Relaxed structures: Pt2SSe3

Biaxial strain was applied to Pt2SSe3 in the (100) plane. Positive strain is tensile. Indices refer to the conventional cell of the ordered crystal (Cm). On the hexagonal axes of the simpler crystal in which S and Se aren't told apart, (100) is of the type {0001}. The atoms and the rest of the lattice relaxed, so that the only stress is the imposed one.

Pt2SSe3 (Cm), -1.6% biaxial strain in the (100) plane, relaxed in PBE+D3(BJ) (GPAW):
{"group": "Cm", "cell": {"a": 11.668, "b": 3.664, "c": 6.345, "beta": 122.87}, "sites": [["Pt", "2a", 0.002, 0.5, 0.4978], ["Pt", "2a", 0.0027, 0, 0.0067], ["S", "2a", 0.1243, 0.5, 0.2916], ["Se", "2a", 0.1384, 0, 0.8044], ["Se", "2a", 0.3628, 0.5, 0.1975], ["Se", "2a", 0.3698, 0, 0.7021]]}

Pt2SSe3 (Cm), -0.8% biaxial strain in the (100) plane, relaxed in PBE+D3(BJ) (GPAW):
{"group": "Cm", "cell": {"a": 11.595, "b": 3.693, "c": 6.397, "beta": 123.41}, "sites": [["Pt", "2a", 0.0019, 0.5, 0.4977], ["Pt", "2a", 0.0028, 0, 0.0068], ["S", "2a", 0.1243, 0.5, 0.2918], ["Se", "2a", 0.1382, 0, 0.804], ["Se", "2a", 0.3629, 0.5, 0.1974], ["Se", "2a", 0.3699, 0, 0.7023]]}

Pt2SSe3 (Cm), +0.8% biaxial strain in the (100) plane, relaxed in PBE+D3(BJ) (GPAW):
{"group": "Cm", "cell": {"a": 11.468, "b": 3.753, "c": 6.5, "beta": 124.44}, "sites": [["Pt", "2a", 0.0017, 0.5, 0.4975], ["Pt", "2a", 0.003, 0, 0.0069], ["S", "2a", 0.1241, 0.5, 0.2917], ["Se", "2a", 0.1376, 0, 0.8031], ["Se", "2a", 0.3633, 0.5, 0.1978], ["Se", "2a", 0.3703, 0, 0.703]]}

Pt2SSe3 (Cm), +1.6% biaxial strain in the (100) plane, relaxed in PBE+D3(BJ) (GPAW):
{"group": "Cm", "cell": {"a": 11.415, "b": 3.783, "c": 6.551, "beta": 124.93}, "sites": [["Pt", "2a", 0.0017, 0.5, 0.4975], ["Pt", "2a", 0.003, 0, 0.007], ["S", "2a", 0.1239, 0.5, 0.2915], ["Se", "2a", 0.1372, 0, 0.8026], ["Se", "2a", 0.3636, 0.5, 0.1981], ["Se", "2a", 0.3706, 0, 0.7034]]}

Pt2SSe3 (Cm), +1.6% biaxial strain in the (100) plane, other dimensions held, relaxed in PBE+D3(BJ) (GPAW):
{"group": "Cm", "cell": {"a": 11.586, "b": 3.783, "c": 6.551, "beta": 124.36}, "sites": [["Pt", "2a", 0.0017, 0.5, 0.4975], ["Pt", "2a", 0.0029, 0, 0.0068], ["S", "2a", 0.1215, 0.5, 0.2892], ["Se", "2a", 0.1354, 0, 0.8009], ["Se", "2a", 0.3656, 0.5, 0.1999], ["Se", "2a", 0.3729, 0, 0.7056]]}
